Relaxed structures: Li3P

Biaxial strain was applied to Li3P in the (0001) plane. Positive strain is tensile. The atoms and the rest of the lattice relaxed, so that the only stress is the imposed one.

Li3P (P63/mmc), relaxed in PBEsol+D3 (GPAW):
{"group": "P6_3/mmc", "cell": {"a": 4.169, "c": 7.439}, "sites": [["Li", "2b", 0, 0, 0.25], ["Li", "4f", "1/3", "2/3", 0.5847], ["P", "2c", "1/3", "2/3", 0.25]]}

Li3P (P63/mmc), relaxed in MS2 (GPAW):
{"group": "P6_3/mmc", "cell": {"a": 4.212, "c": 7.519}, "sites": [["Li", "2b", 0, 0, 0.25], ["Li", "4f", "1/3", "2/3", 0.5844], ["P", "2c", "1/3", "2/3", 0.25]]}

Li3P (P63/mmc), -2% biaxial strain in the (0001) plane, relaxed in PBEsol (VASP) (doubtful):
{"group": "P6_3/mmc", "cell": {"a": 4.117, "c": 7.517}, "sites": [["Li", "2b", 0, 0, 0.25], ["Li", "4f", "1/3", "2/3", 0.5849], ["P", "2c", "1/3", "2/3", 0.25]]}

Li3P (P63/mmc), -2% biaxial strain in the (0001) plane, relaxed in PBEsol+D3 (GPAW):
{"group": "P6_3/mmc", "cell": {"a": 4.086, "c": 7.445}, "sites": [["Li", "2b", 0, 0, 0.25], ["Li", "4f", "1/3", "2/3", 0.5852], ["P", "2c", "1/3", "2/3", 0.25]]}

Li3P (P63/mmc), -1% biaxial strain in the (0001) plane, relaxed in PBEsol (VASP) (doubtful):
{"group": "P6_3/mmc", "cell": {"a": 4.159, "c": 7.511}, "sites": [["Li", "2b", 0, 0, 0.25], ["Li", "4f", "1/3", "2/3", 0.5845], ["P", "2c", "1/3", "2/3", 0.25]]}

Li3P (P63/mmc), -1% biaxial strain in the (0001) plane, relaxed in PBEsol+D3 (GPAW):
{"group": "P6_3/mmc", "cell": {"a": 4.128, "c": 7.441}, "sites": [["Li", "2b", 0, 0, 0.25], ["Li", "4f", "1/3", "2/3", 0.585], ["P", "2c", "1/3", "2/3", 0.25]]}

Li3P (P63/mmc), -1% biaxial strain in the (0001) plane, relaxed in MS2 (GPAW):
{"group": "P6_3/mmc", "cell": {"a": 4.17, "c": 7.525}, "sites": [["Li", "2b", 0, 0, 0.25], ["Li", "4f", "1/3", "2/3", 0.5849], ["P", "2c", "1/3", "2/3", 0.25]]}

Li3P (P63/mmc), +1% biaxial strain in the (0001) plane, relaxed in PBEsol (VASP) (doubtful):
{"group": "P6_3/mmc", "cell": {"a": 4.243, "c": 7.5}, "sites": [["Li", "2b", 0, 0, 0.25], ["Li", "4f", "1/3", "2/3", 0.5837], ["P", "2c", "1/3", "2/3", 0.25]]}

Li3P (P63/mmc), +1% biaxial strain in the (0001) plane, relaxed in PBEsol+D3 (GPAW):
{"group": "P6_3/mmc", "cell": {"a": 4.211, "c": 7.437}, "sites": [["Li", "2b", 0, 0, 0.25], ["Li", "4f", "1/3", "2/3", 0.5843], ["P", "2c", "1/3", "2/3", 0.25]]}

Li3P (P63/mmc), +2% biaxial strain in the (0001) plane, relaxed in PBEsol (VASP) (doubtful):
{"group": "P6_3/mmc", "cell": {"a": 4.285, "c": 7.496}, "sites": [["Li", "2b", 0, 0, 0.25], ["Li", "4f", "1/3", "2/3", 0.5832], ["P", "2c", "1/3", "2/3", 0.25]]}

Li3P (P63/mmc), +2% biaxial strain in the (0001) plane, relaxed in PBEsol+D3 (GPAW):
{"group": "P6_3/mmc", "cell": {"a": 4.253, "c": 7.436}, "sites": [["Li", "2b", 0, 0, 0.25], ["Li", "4f", "1/3", "2/3", 0.584], ["P", "2c", "1/3", "2/3", 0.25]]}

Li3P (P63/mmc), +2% biaxial strain in the (0001) plane, other dimensions held, relaxed in PBEsol (VASP) (doubtful):
{"group": "P6_3/mmc", "cell": {"a": 4.285, "c": 7.505}, "sites": [["Li", "2b", 0, 0, 0.25], ["Li", "4f", "1/3", "2/3", 0.5832], ["P", "2c", "1/3", "2/3", 0.25]]}

Li3P (P63/mmc), +2% biaxial strain in the (0001) plane, other dimensions held, relaxed in PBEsol+D3 (GPAW):
{"group": "P6_3/mmc", "cell": {"a": 4.253, "c": 7.439}, "sites": [["Li", "2b", 0, 0, 0.25], ["Li", "4f", "1/3", "2/3", 0.584], ["P", "2c", "1/3", "2/3", 0.25]]}
